Relaxed structures: Sc4Ag2ZnAl

One point defect at a time was put into Sc4Ag2ZnAl: Al-on-Sc antisite (8-fold site); Ag-on-Sc antisite (14-fold site); Ag vacancy. The perfect cell has 32 atoms. Its lattice was held, and the atoms relaxed.

A neutral Al-on-Sc antisite (8-fold site) in Sc4Ag2ZnAl (R-3m), 32-atom cell, relaxed in r2SCAN:
{"group": "R3m", "cell": {"a": 9.613, "c": 23.501}, "sites": [["Ag", "3a", 0, 0, 0.2392], ["Ag", "3a", 0, 0, 0.7468], ["Ag", "9b", 0.175, 0.35, 0.0889], ["Ag", "9b", 0.1789, 0.3578, 0.5811], ["Al", "3a", 0, 0, 0.4938], ["Al", "3a", 0, 0, 0.8718], ["Al", "9b", 0.1685, 0.337, 0.8363], ["Sc", "3a", 0, 0, 0.1161], ["Sc", "3a", 0, 0, 0.369], ["Sc", "3a", 0, 0, 0.6245], ["Sc", "9b", 0.0015, 0.5007, 0.6276], ["Sc", "9b", 0.1679, 0.3358, 0.7067], ["Sc", "9b", 0.1693, 0.3386, 0.2131], ["Sc", "9b", 0.1717, 0.3434, 0.4589], ["Zn", "3a", 0, 0, 0.9897], ["Zn", "9b", 0.1685, 0.337, 0.337]]}

A neutral Al-on-Sc antisite (8-fold site) in Sc4Ag2ZnAl (R-3m), 32-atom cell, relaxed in PBEsol:
{"group": "R3m", "cell": {"a": 9.525, "c": 23.297}, "sites": [["Ag", "3a", 0, 0, 0.2388], ["Ag", "3a", 0, 0, 0.7464], ["Ag", "9b", 0.1749, 0.3498, 0.0892], ["Ag", "9b", 0.1781, 0.3562, 0.5815], ["Al", "3a", 0, 0, 0.4936], ["Al", "3a", 0, 0, 0.8716], ["Al", "9b", 0.1698, 0.3395, 0.8361], ["Sc", "3a", 0, 0, 0.1156], ["Sc", "3a", 0, 0, 0.3689], ["Sc", "3a", 0, 0, 0.6244], ["Sc", "9b", 0.0007, 0.5003, 0.6274], ["Sc", "9b", 0.1685, 0.3369, 0.7068], ["Sc", "9b", 0.1695, 0.339, 0.2132], ["Sc", "9b", 0.1721, 0.3441, 0.4591], ["Zn", "3a", 0, 0, 0.9894], ["Zn", "9b", 0.169, 0.338, 0.3372]]}

A neutral Ag-on-Sc antisite (14-fold site) in Sc4Ag2ZnAl (R-3m), 32-atom cell, relaxed in r2SCAN:
{"group": "R3m", "cell": {"a": 9.613, "c": 23.501}, "sites": [["Ag", "3a", 0, 0, 0.1162], ["Ag", "3a", 0, 0, 0.2399], ["Ag", "3a", 0, 0, 0.7367], ["Ag", "9b", 0.1723, 0.3446, 0.5915], ["Ag", "9b", 0.1764, 0.3529, 0.0821], ["Al", "3a", 0, 0, 0.9964], ["Al", "9b", 0.1735, 0.347, 0.3357], ["Sc", "3a", 0, 0, 0.3702], ["Sc", "3a", 0, 0, 0.6155], ["Sc", "3a", 0, 0, 0.8699], ["Sc", "9b", 0.0014, 0.5007, 0.8731], ["Sc", "9b", 0.1679, 0.3358, 0.4626], ["Sc", "9b", 0.1702, 0.3404, 0.9575], ["Sc", "9b", 0.171, 0.342, 0.7155], ["Zn", "3a", 0, 0, 0.492], ["Zn", "9b", 0.1724, 0.3448, 0.8363]]}

A neutral Ag-on-Sc antisite (14-fold site) in Sc4Ag2ZnAl (R-3m), 32-atom cell, relaxed in PBEsol:
{"group": "R3m", "cell": {"a": 9.525, "c": 23.297}, "sites": [["Ag", "3a", 0, 0, 0.117], ["Ag", "3a", 0, 0, 0.2413], ["Ag", "3a", 0, 0, 0.7367], ["Ag", "9b", 0.1718, 0.3435, 0.5916], ["Ag", "9b", 0.1762, 0.3524, 0.082], ["Al", "3a", 0, 0, 0.9969], ["Al", "9b", 0.1736, 0.3473, 0.3356], ["Sc", "3a", 0, 0, 0.37], ["Sc", "3a", 0, 0, 0.6151], ["Sc", "3a", 0, 0, 0.8702], ["Sc", "9b", 0.0011, 0.5006, 0.8729], ["Sc", "9b", 0.1684, 0.3368, 0.4626], ["Sc", "9b", 0.1699, 0.3398, 0.9575], ["Sc", "9b", 0.1712, 0.3425, 0.7155], ["Zn", "3a", 0, 0, 0.4914], ["Zn", "9b", 0.173, 0.346, 0.8361]]}

A neutral Ag vacancy in Sc4Ag2ZnAl (R-3m), 32-atom cell, relaxed in r2SCAN:
{"group": "R3m", "cell": {"a": 9.613, "c": 23.501}, "sites": [["Ag", "3a", 0, 0, 0.2386], ["Ag", "9b", 0.1717, 0.3433, 0.0894], ["Ag", "9b", 0.1729, 0.3458, 0.582], ["Al", "3a", 0, 0, 0.4955], ["Al", "9b", 0.1706, 0.3411, 0.8345], ["Sc", "3a", 0, 0, 0.1161], ["Sc", "3a", 0, 0, 0.3702], ["Sc", "3a", 0, 0, 0.6303], ["Sc", "3a", 0, 0, 0.87], ["Sc", "9b", 0.0087, 0.5044, 0.3742], ["Sc", "9b", 0.1677, 0.3354, 0.9617], ["Sc", "9b", 0.1703, 0.3405, 0.2126], ["Sc", "9b", 0.1734, 0.3467, 0.4553], ["Zn", "3a", 0, 0, 0.9927], ["Zn", "9b", 0.1678, 0.3356, 0.3346]]}

A neutral Ag vacancy in Sc4Ag2ZnAl (R-3m), 32-atom cell, relaxed in PBEsol:
{"group": "R3m", "cell": {"a": 9.525, "c": 23.297}, "sites": [["Ag", "3a", 0, 0, 0.2381], ["Ag", "9b", 0.1716, 0.3433, 0.0896], ["Ag", "9b", 0.173, 0.3461, 0.5819], ["Al", "3a", 0, 0, 0.4954], ["Al", "9b", 0.1713, 0.3426, 0.8347], ["Sc", "3a", 0, 0, 0.1153], ["Sc", "3a", 0, 0, 0.3703], ["Sc", "3a", 0, 0, 0.6305], ["Sc", "3a", 0, 0, 0.8693], ["Sc", "9b", 0.0093, 0.5046, 0.3745], ["Sc", "9b", 0.1677, 0.3355, 0.9618], ["Sc", "9b", 0.1707, 0.3413, 0.2127], ["Sc", "9b", 0.1738, 0.3476, 0.4554], ["Zn", "3a", 0, 0, 0.9921], ["Zn", "9b", 0.1674, 0.3349, 0.3346]]}
